Relaxed structures: SiGeO4

In SiGeO4, every Ge atom was replaced by Zr or W. Each began in the structure of SiGeO4, and the atoms and the lattice relaxed within its symmetry.

SiWO4 (Cmmm), relaxed in LDA (VASP):
{"group": "Cmmm", "cell": {"a": 6.321, "b": 6.558, "c": 2.669}, "sites": [["O", "4h", 0.1863, 0, 0.5], ["O", "4i", 0, 0.2672, 0], ["Si", "2a", 0, 0, 0], ["W", "2c", 0, 0.5, 0.5]]}

SiWO4 (Cmmm), held on the lattice of SiGeO4, relaxed in LDA (VASP):
{"group": "Cmmm", "cell": {"a": 6.014, "b": 6.074, "c": 2.773}, "sites": [["O", "4g", 0.2303, 0.5, 0], ["O", "4j", 0, 0.1852, 0.5], ["Si", "2a", 0, 0, 0], ["W", "2c", 0, 0.5, 0.5]]}
